Relaxed structures: CrSiTe3

In a sheet of CrSiTe3, one Cr atom in 6 was replaced by Fe or Ag. All runs used one cell of 30 atoms, in which the atoms and the in-plane lattice relaxed.

Fe substituting for Cr in a sheet of CrSiTe3, 1 in 6, spin-polarized, relaxed in r2SCAN (VASP):
30
Lattice="10.2182 5.8995 0 -10.2182 5.8995 0 0 0 16.4247" pbc="T T F"
Te -2.186 3.775 6.475
Te 0.955 5.898 6.481
Te 7.769 5.905 6.475
Te -2.181 8.023 6.481
Te 4.636 8.018 6.475
Te 1.227 9.677 6.481
Te 1.28 2.123 6.556
Te 4.605 3.729 6.556
Te -5.885 5.946 6.556
Si 0.002 0 7.078
Si -3.407 5.901 7.078
Si 3.405 5.898 7.078
Cr -3.406 1.966 8.212
Fe 3.406 1.966 8.212
Cr -6.812 3.932 8.212
Cr 0 3.933 8.212
Cr 6.813 3.933 8.212
Cr 0 7.866 8.213
Si 0.001 0.002 9.347
Si -3.408 5.899 9.347
Si 3.407 5.898 9.347
Te -1.225 2.124 9.944
Te 2.207 3.729 9.868
Te -4.633 3.777 9.944
Te -7.739 5.946 9.868
Te 5.858 5.898 9.944
Te -4.686 8.023 9.868
Te -0.957 5.905 9.95
Te 2.177 8.018 9.95
Te -1.22 9.675 9.95

Fe substituting for Cr in a sheet of CrSiTe3, 1 in 6, spin-polarized, relaxed in PBEsol (VASP):
30
Lattice="10.0655 5.8113 0 -10.0655 5.8113 0 0 0 16.4247" pbc="T T F"
Te -2.132 3.676 6.501
Te 0.891 5.809 6.509
Te 7.605 5.82 6.501
Te -2.125 7.947 6.509
Te 4.593 7.938 6.501
Te 1.234 9.489 6.509
Te 1.292 2.134 6.593
Te 4.557 3.625 6.593
Te -5.85 5.864 6.593
Si -10.063 5.811 7.075
Si -3.356 5.814 7.075
Si 3.353 5.809 7.075
Cr -3.355 1.937 8.213
Fe 3.355 1.937 8.212
Cr -0.008 3.879 8.212
Cr 6.718 3.879 8.212
Cr 0 7.748 8.211
Cr 3.355 9.677 8.212
Si 0.001 0.003 9.35
Si -3.358 5.811 9.35
Si 3.357 5.809 9.35
Te 2.153 3.625 9.832
Te -7.571 5.864 9.832
Te -4.648 7.946 9.832
Te -1.231 2.135 9.916
Te -4.589 3.678 9.916
Te -0.895 5.82 9.923
Te 5.82 5.809 9.916
Te 2.118 7.938 9.923
Te -1.223 9.488 9.923

Ag substituting for Cr in a sheet of CrSiTe3, 1 in 6, spin-polarized, relaxed in r2SCAN (VASP):
30
Lattice="10.2588 5.9229 0 -10.2588 5.9229 0 0 0 16.4247" pbc="T T F"
Te 1.129 2.133 6.413
Te 4.702 3.879 6.413
Te -5.831 5.834 6.413
Te -2.162 3.78 6.495
Te 0.974 5.921 6.484
Te 7.774 5.905 6.495
Te -2.198 8.042 6.484
Te 4.646 8.083 6.495
Te 1.224 9.729 6.484
Si -3.417 5.908 7.074
Si 3.432 5.933 7.074
Si 10.244 5.928 7.074
Cr -3.42 1.974 8.218
Ag 3.42 1.974 8.212
Cr 0.023 3.935 8.212
Cr 6.816 3.935 8.212
Cr -6.839 3.976 8.212
Cr 0 7.897 8.207
Si -3.405 5.928 9.35
Si 3.408 5.933 9.35
Si -0.003 11.831 9.35
Te -1.221 2.119 9.94
Te -4.644 3.806 9.94
Te -0.935 5.905 9.93
Te 5.865 5.921 9.94
Te 2.193 8.083 9.93
Te -1.258 9.703 9.93
Te 2.137 3.879 10.011
Te -7.848 5.834 10.011
Te -4.548 8.056 10.011

Ag substituting for Cr in a sheet of CrSiTe3, 1 in 6, spin-polarized, relaxed in PBEsol (VASP):
30
Lattice="10.108 5.8359 0 -10.108 5.8359 0 0 0 16.4247" pbc="T T F"
Te 1.129 2.145 6.443
Te 4.663 3.786 6.443
Te -5.792 5.741 6.443
Te -2.101 3.681 6.519
Te 0.912 5.836 6.518
Te 7.608 5.815 6.519
Te -2.14 7.964 6.518
Te 4.601 8.012 6.519
Te 1.229 9.543 6.518
Si -3.365 5.816 7.072
Si 3.384 5.85 7.072
Si 10.089 5.841 7.072
Cr -3.369 1.945 8.21
Ag 3.369 1.945 8.212
Cr -6.739 3.921 8.212
Cr 0.026 3.875 8.212
Cr 6.713 3.875 8.212
Cr 0 7.781 8.214
Si -3.35 5.841 9.353
Si 3.355 5.85 9.353
Si -0.005 11.652 9.353
Te -1.229 2.128 9.906
Te -4.598 3.708 9.906
Te -0.869 5.815 9.906
Te 5.827 5.836 9.906
Te 2.137 8.012 9.906
Te -1.268 9.517 9.906
Te 2.076 3.786 9.981
Te -7.686 5.741 9.981
Te -4.498 7.981 9.981
